CaCu6Si2 (P4/mmm)

The starting structure is a calculated one from the Alexandria database (agm003483523).

Method
We optimised the atoms and lattice with plane-wave r2SCAN in our DFT code, keeping the symmetry. For comparison we relaxed it with the hybrid HSE06 (our DFT code), PBEsol (our DFT code) and the machine-learned potential PET-OMAD-S.

Computing times, on virtual CPUs of a shared AMD EPYC server
Method | k-points | One run
r2SCAN (our DFT code) | 8×8×4 | 67 s on 1 CPU
PBEsol (our DFT code) | 8×8×4 | 41 s on 1 CPU
rMS-RPBEl (VASP) | 8×8×4 | not given
LAK (VASP) | 8×8×4 | not given
HSE06 (our DFT code) | 8×8×4 | 91 s on 6 CPUs
PET-OMAD-S | n/a | under 1 s on 1 CPU
One run is the wall time to compute the 9-atom cell from scratch, at fixed geometry with those k-points, plus any analysis of its bands, orbitals and charges, which differs between methods.

r2SCAN: This metal's shear constants change too much with the k-mesh or smearing to give. HSE06 tends to make a metal's bands too wide and its moments too large, so a GGA is often nearer to measurement. The density of states is a broadened average over interpolated bands, and can be 20% or more from the value at the Fermi level itself.

Structure
The crystal is tetragonal (P4/mmm). Its primitive cell in extended XYZ format, in Å:
9
Lattice="4.0458 0 0 0 4.0458 0 0 0 7.7203" pbc="T T T"
Si 2.023 2.023 1.204
Si 2.023 2.023 6.517
Ca 0 0 0
Cu 0 0 3.86
Cu 2.023 2.023 3.86
Cu 0 2.023 2.415
Cu 0 2.023 5.306
Cu 2.023 0 2.415
Cu 2.023 0 5.306

Properties
Property | Method and value
Formation energy (eV/atom) | r2SCAN gives −0.213, HSE06 gives −0.189, PBEsol gives −0.224, PET-OMAD-S gives −0.225
Volume per atom (Å³) | r2SCAN gives 14.04, HSE06 gives 14.49, PBEsol gives 13.82, PET-OMAD-S gives 13.83
Bulk modulus (GPa) | r2SCAN gives 119, HSE06 gives 104, PBEsol gives 121, PET-OMAD-S gives 112
Density of states at E_F (states/eV per atom) | r2SCAN gives 0.27, HSE06 gives 0.23, PBEsol gives 0.28
Highest phonon at Γ (cm⁻¹) | HSE06 gives 390, PBEsol gives 392, PET-OMAD-S gives 389

It has no band gap in r2SCAN. It has none in HSE06 either.

Stability
At 0 K, PBEsol finds no imaginary vibration at the zone centre.